NaLaFeTaO6 (F-43m)

NaLaFeTaO6 was built from KLaFeNbO6 (F-43m) by replacing Nb by Ta, then replacing K by Na.

Method
Quantum ESPRESSO relaxed the cell in PBEsol, with GBRV 1.5 ultrasoft PBEsol pseudopotentials, cutoffs of 50 Ry for the orbitals and 400 Ry for the density, and Gaussian smearing of 0.1 eV. A copy was also relaxed with the machine-learned potential PET-OMat-S, r2SCAN (VASP) and PBE (VASP).

Computing times, on virtual CPUs of a shared server
Method | k-points | One run
PBEsol (Quantum ESPRESSO) | 6×6×6 | 2.4 min on 8 CPUs
PBE (VASP) | 6×6×6 | not given
r2SCAN (VASP) | 6×6×6 | not given
PET-OMat-S | n/a | under 1 s on 1 CPU
One run is the wall time to compute the 10-atom cell from scratch, at fixed geometry with those k-points, plus any analysis of its bands, orbitals and charges, which differs between methods.

A machine-learned potential finds that this structure, once disturbed, distorts and gains at least 36 meV per atom. The density of states is a broadened average over interpolated bands, and can be 20% or more from the value at the Fermi level itself. The spins were started parallel, and another order may lie lower.

Structure
Cubic, F-43m (No. 216), with a = 7.849 Å
O 24f (0, 0, 0.250)
Na 4c (1/4, 1/4, 1/4)
Fe 4a (0, 0, 0)
Ta 4b (0, 0, 1/2)
La 4d (1/4, 1/4, 3/4)

Stability
At 0 K, PET-OMat-S finds it unstable, with imaginary vibration at the zone centre (down to 185i cm⁻¹).

Properties
Property | PBEsol | PET-OMat-S | r2SCAN | PBE
Band gap (eV) | 0.00 | n/a | 0.89 | 0.00
Formation energy (eV/atom) | −2.503 | n/a | n/a | n/a
Spin moment per atom (μB) | 0.47 | n/a | 0.50 | 0.10
Volume per atom (Å³) | 12.09 | 12.05 | 12.24 | n/a
Density of states at E_F (states/eV per atom) | 0.22 | n/a | n/a | 0.41

It has no band gap in PBEsol, and the states at the Fermi level are mainly Fe d and O p. In VASP, PBEsol converged to another spin state.